Relaxed structures: NbPd6Zn

One point defect at a time was put into NbPd6Zn: Zn vacancy; Nb-on-Zn antisite. The perfect cell has 32 atoms. Its lattice was held, and the atoms relaxed.

A neutral Zn vacancy in NbPd6Zn (P4/mmm), 32-atom cell, relaxed in r2SCAN:
{"group": "I4/mmm", "cell": {"a": 7.854, "c": 15.465}, "sites": [["Nb", "4d", 0, 0.5, 0.25], ["Nb", "4e", 0, 0, 0.2468], ["Pd", "8f", 0.25, 0.25, 0.25], ["Pd", "8h", 0.2448, 0.2448, 0.5], ["Pd", "16n", 0, 0.2497, 0.1244], ["Pd", "16n", 0, 0.2501, 0.3728], ["Zn", "2b", 0, 0, 0.5], ["Zn", "4c", 0, 0.5, 0]]}

A neutral Zn vacancy in NbPd6Zn (P4/mmm), 32-atom cell, relaxed in PBEsol:
{"group": "I4/mmm", "cell": {"a": 7.8, "c": 15.354}, "sites": [["Nb", "4d", 0, 0.5, 0.25], ["Nb", "4e", 0, 0, 0.247], ["Pd", "8f", 0.25, 0.25, 0.25], ["Pd", "8h", 0.2462, 0.2462, 0.5], ["Pd", "16n", 0, 0.2493, 0.1241], ["Pd", "16n", 0, 0.25, 0.3734], ["Zn", "2b", 0, 0, 0.5], ["Zn", "4c", 0, 0.5, 0]]}

A neutral Nb-on-Zn antisite in NbPd6Zn (P4/mmm), 32-atom cell, relaxed in r2SCAN:
{"group": "I4/mmm", "cell": {"a": 7.854, "c": 15.465}, "sites": [["Nb", "2a", 0, 0, 0], ["Nb", "4d", 0, 0.5, 0.25], ["Nb", "4e", 0, 0, 0.2512], ["Pd", "8f", 0.25, 0.25, 0.25], ["Pd", "8h", 0.2467, 0.2467, 0], ["Pd", "16n", 0, 0.2479, 0.1262], ["Pd", "16n", 0, 0.2513, 0.3742], ["Zn", "2b", 0, 0, 0.5], ["Zn", "4c", 0, 0.5, 0]]}

A neutral Nb-on-Zn antisite in NbPd6Zn (P4/mmm), 32-atom cell, relaxed in PBEsol:
{"group": "I4/mmm", "cell": {"a": 7.8, "c": 15.354}, "sites": [["Nb", "2a", 0, 0, 0], ["Nb", "4d", 0, 0.5, 0.25], ["Nb", "4e", 0, 0, 0.2512], ["Pd", "8f", 0.25, 0.25, 0.25], ["Pd", "8h", 0.2471, 0.2471, 0], ["Pd", "16n", 0, 0.248, 0.1261], ["Pd", "16n", 0, 0.2512, 0.3742], ["Zn", "2b", 0, 0, 0.5], ["Zn", "4c", 0, 0.5, 0]]}
